Computed properties of CaWO3 (Imma)

This crystal was modelled from SrMoO3 (Imma) by replacing Mo by W, then replacing Sr by Ca.

How was it computed?
The geometry is from PBEsol (VASP, 520 eV cutoff) under symmetry constraints. Values from the machine-learned potential SevenNet-0 follow a separate relaxation.

Computing times, on virtual CPUs of a shared Intel Xeon server
Method | k-points | One run
PBEsol (VASP) | 8×8×8 | 6.2 min on 1 CPU
r2SCAN (VASP) | 8×8×8 | 2.6 min on 8 CPUs
RPA@r2SCAN (VASP) | n/a | 3.1 h on 16 CPUs
SevenNet-0 | n/a | under 1 s on 1 CPU
One run is the wall time to compute the 10-atom cell from scratch, at fixed geometry with those k-points, plus any analysis of its bands, orbitals and charges, which differs between methods. The RPA's time for a cell covers about twenty starts of its program, on the primitive cell and several k-meshes, which count as one run.

The density of states is a broadened average over interpolated bands, and can be 20% or more from the value at the Fermi level itself.

Where are the atoms?
The crystal is orthorhombic (Imma). Its primitive cell in JSON:
{"lattice_angstrom": [[-2.7631, 3.8698, 2.7716], [2.7631, -3.8698, 2.7716], [2.7631, 3.8698, -2.7716]], "species": ["O", "O", "O", "O", "O", "O", "Ca", "Ca", "W", "W"], "fractional": [[0.3379, 0.0879, 0.25], [0.6621, 0.9121, 0.75], [0.796, 0.5, 0.796], [0.204, 0.5, 0.204], [0.204, 0.0, 0.704], [0.796, 0.0, 0.296], [0.7661, 0.5161, 0.25], [0.2339, 0.4839, 0.75], [0.0, 0.0, 0.0], [0.5, 0.0, 0.5]]}

What does the calculation predict?
Property | PBEsol | SevenNet-0
Formation energy (eV/atom) | −2.420 | n/a
Volume per atom (Å³) | 11.85 | 12.86
Bulk modulus (GPa) | n/a | 150
Density of states within 0.4 eV of E_F (states/eV per atom) | 0.44 | n/a

It has no band gap in PBEsol, and the states at the Fermi level are mainly W d and O p.

What is known of its stability?
At 0 K, SevenNet-0 finds it unstable, with imaginary vibration in a supercell of 80 atoms (down to 122i cm⁻¹). The RPA's numerical error is about 5 meV per atom in a crystal with a clear gap and 15 in one without, or at times three times that, so it doesn't resolve smaller differences. In RPA@r2SCAN (VASP), at the PBEsol geometry and so with some strain energy, this crystal's formation energy from the elements is −2.434 eV/atom.